Relaxed structures: MgLaAu2Zn2

Films of MgLaAu2Zn2 with (10-10) faces were cut to different thicknesses. Each has the bulk's composition, and bare surfaces. The in-plane lattice was held at the bulk's, and all atoms relaxed.

MgLaAu2Zn2 (P-3m1), relaxed in PBEsol (VASP):
{"group": "P-3m1", "cell": {"a": 4.475, "c": 6.885}, "sites": [["Au", "2d", "1/3", "2/3", 0.2884], ["La", "1a", 0, 0, 0], ["Mg", "1b", 0, 0, 0.5], ["Zn", "2d", "1/3", "2/3", 0.6966]]}

The (10-10) surface of MgLaAu2Zn2 (P-3m1), 3.9 Å film, relaxed in r2SCAN (VASP):
6
Lattice="4.4879 0 0 0 7.0356 0 0 0 15.5838" pbc="T T F"
Zn 0 4.841 6.321
Au 0 2.033 6.697
La 2.244 0 7.792
Mg 2.244 3.518 7.792
Au 0 5.003 8.887
Zn 0 2.195 9.263

The (10-10) surface of MgLaAu2Zn2 (P-3m1), 3.9 Å film, relaxed in PBEsol (VASP):
6
Lattice="4.4749 0 0 0 6.8849 0 0 0 15.5838" pbc="T T F"
Zn 0 4.766 6.322
Au 0 1.972 6.693
La 2.237 0 7.792
Mg 2.237 3.442 7.792
Au 0 4.913 8.891
Zn 0 2.119 9.261

The (10-10) surface of MgLaAu2Zn2 (P-3m1), 7.8 Å film, relaxed in r2SCAN (VASP):
12
Lattice="4.4879 0 0 0 7.0356 0 0 0 19.4595" pbc="T T F"
Zn 0 4.699 6.535
Au 0 2.251 7.009
La 2.244 0.058 7.24
Mg 2.244 3.512 8.437
Au 0 5.492 8.984
Zn 0 1.185 9.296
Zn 2.244 5.851 10.163
Au 2.244 1.544 10.475
Mg 0 3.524 11.022
La 0 6.978 12.22
Au 2.244 4.785 12.45
Zn 2.244 2.337 12.924

The (10-10) surface of MgLaAu2Zn2 (P-3m1), 7.8 Å film, relaxed in PBEsol (VASP):
12
Lattice="4.4749 0 0 0 6.8849 0 0 0 19.4595" pbc="T T F"
Zn 0 4.635 6.52
Au 0 2.188 6.975
La 2.237 0.045 7.297
Mg 2.237 3.436 8.394
Au 0 5.377 8.993
Zn 0 1.195 9.285
Zn 2.237 5.69 10.174
Au 2.237 1.508 10.467
Mg 0 3.448 11.066
La 0 6.839 12.163
Au 2.237 4.697 12.484
Zn 2.237 2.25 12.939

The (10-10) surface of MgLaAu2Zn2 (P-3m1), 11.6 Å film, relaxed in r2SCAN (VASP):
18
Lattice="4.4879 0 0 0 7.0356 0 0 0 23.3351" pbc="T T F"
Zn 0 4.813 6.461
Au 0 2.214 6.651
La 2.244 0.024 7.708
Mg 2.244 3.522 7.822
Au 0 5.147 9.09
Zn 0 2.06 9.163
Zn 2.244 4.904 10.344
Au 2.244 2.025 10.395
La 0 0 11.668
Mg 0 3.518 11.668
Au 2.244 5.011 12.94
Zn 2.244 2.131 12.992
Au 0 1.889 14.246
Zn 0 4.976 14.172
Mg 2.244 3.513 15.513
La 2.244 7.011 15.627
Au 0 4.821 16.684
Zn 0 2.222 16.874

The (10-10) surface of MgLaAu2Zn2 (P-3m1), 11.6 Å film, relaxed in PBEsol (VASP):
18
Lattice="4.4749 0 0 0 6.8849 0 0 0 23.3351" pbc="T T F"
Zn 0 4.716 6.471
Au 0 2.115 6.651
La 2.237 0.013 7.731
Mg 2.237 3.436 7.829
Au 0 5.022 9.096
Zn 0 1.992 9.163
Au 2.237 1.964 10.39
Zn 2.237 4.832 10.355
La 0 0 11.668
Mg 0 3.442 11.668
Au 2.237 4.921 12.945
Zn 2.237 2.053 12.98
Au 0 1.863 14.239
Zn 0 4.893 14.172
Mg 2.237 3.449 15.506
La 2.237 6.872 15.604
Au 0 4.77 16.684
Zn 0 2.169 16.864

The (10-10) surface of MgLaAu2Zn2 (P-3m1), 15.5 Å film, relaxed in r2SCAN (VASP):
24
Lattice="4.4879 0 0 0 7.0356 0 0 0 27.2108" pbc="T T F"
Zn 0 4.835 6.501
Au 0 2.232 6.66
La 2.244 0.052 7.763
Mg 2.244 3.539 7.812
Au 0 5.201 9.101
Zn 0 2.113 9.176
Zn 2.244 4.912 10.338
Au 2.244 2.072 10.378
La 0 0.032 11.663
Mg 0 3.549 11.674
Au 2.244 4.996 12.933
Zn 2.244 2.151 12.965
Zn 0 4.884 14.246
Au 0 2.039 14.278
Mg 2.244 3.487 15.537
La 2.244 7.003 15.548
Au 0 4.963 16.833
Zn 0 2.124 16.873
Zn 2.244 4.923 18.035
Au 2.244 1.835 18.11
Mg 0 3.497 19.399
La 0 6.984 19.448
Au 2.244 4.804 20.551
Zn 2.244 2.201 20.709

The (10-10) surface of MgLaAu2Zn2 (P-3m1), 15.5 Å film, relaxed in PBEsol (VASP):
24
Lattice="4.4749 0 0 0 6.8849 0 0 0 27.2108" pbc="T T F"
Zn 0 4.739 6.505
Au 0 2.136 6.665
La 2.237 0.041 7.779
Mg 2.237 3.456 7.829
Au 0 5.067 9.107
Zn 0 2.033 9.179
Au 2.237 2.014 10.384
Zn 2.237 4.853 10.352
La 0 0.03 11.669
Mg 0 3.471 11.67
Au 2.237 4.899 12.938
Zn 2.237 2.071 12.966
Zn 0 4.814 14.245
Au 0 1.985 14.273
Mg 2.237 3.414 15.54
La 2.237 6.855 15.542
Au 0 4.871 16.826
Zn 0 2.032 16.859
Zn 2.237 4.852 18.031
Au 2.237 1.817 18.104
Mg 0 3.429 19.382
La 0 6.844 19.431
Au 2.237 4.749 20.545
Zn 2.237 2.146 20.706
